Trigonal Hf3ZrC2S2 from first principles

Hf3ZrC2S2 was built from Hf3ZrC2S2 (P3m1) by rearranging the Zr and Hf atoms into a pattern of space group P-3m1.

Method
The geometry is from r2SCAN (VASP, 520 eV cutoff) under symmetry constraints. Values from PBEsol (VASP) and the machine-learned potential PET-OMat-S follow a separate relaxation.

Computing times, on virtual CPUs of a shared Intel Xeon server
Method | k-points | One run
r2SCAN (VASP) | 11×11×2 | not given
r2SCAN (GPAW) | 11×11×2 | 6.6 min on 8 CPUs
PBEsol (VASP) | 11×11×2 | not given
r2SCAN-L (VASP) | 11×11×2 | not given
PET-OMat-S | n/a | under 1 s on 1 CPU
One run is the wall time to compute the 16-atom cell from scratch, at fixed geometry with those k-points, plus any analysis of its bands, orbitals and charges, which differs between methods.

The formation energy's elemental references include diamond-cubic C and the S8 molecule. The density of states is a broadened average over interpolated bands, and can be 20% or more from the value at the Fermi level itself. The k-mesh alone can make changes of about 3% in the density of states, so its trend here is hardly resolved.

Structure
data_Hf3ZrC2S2
_symmetry_space_group_name_H-M 'P-3m1'
_symmetry_Int_Tables_number 164
_cell_length_a 3.386
_cell_length_b 3.386
_cell_length_c 24.1
_cell_angle_alpha 90
_cell_angle_beta 90
_cell_angle_gamma 120
loop_
_atom_site_label
_atom_site_fract_x
_atom_site_fract_y
_atom_site_fract_z
C1 0 0 0
C2 0 0 0.5
C3 0 0 0.2531
S1 0.3333 0.6667 0.1235
S2 0.6667 0.3333 0.376
Zr1 0.6667 0.3333 0.2005
Hf1 0.3333 0.6667 0.301
Hf2 0.6667 0.3333 0.0498
Hf3 0.3333 0.6667 0.4506

Stability
At 0 K, PET-OMat-S finds no imaginary vibration in a supercell of 64 atoms.

Properties
Property | Method and value
Formation energy (eV/atom) | r2SCAN gives −1.560, PBEsol gives −1.474, PET-OMat-S gives −1.376
Volume per atom (Å³) | r2SCAN gives 14.96, PBEsol gives 14.59, PET-OMat-S gives 15.11
Bulk modulus (GPa) | PET-OMat-S gives 162
Density of states within 0.4 eV of E_F (states/eV per atom) | r2SCAN gives 0.20, PBEsol gives 0.20

It has no band gap in r2SCAN, and the states at the Fermi level are mainly Hf d and Zr d.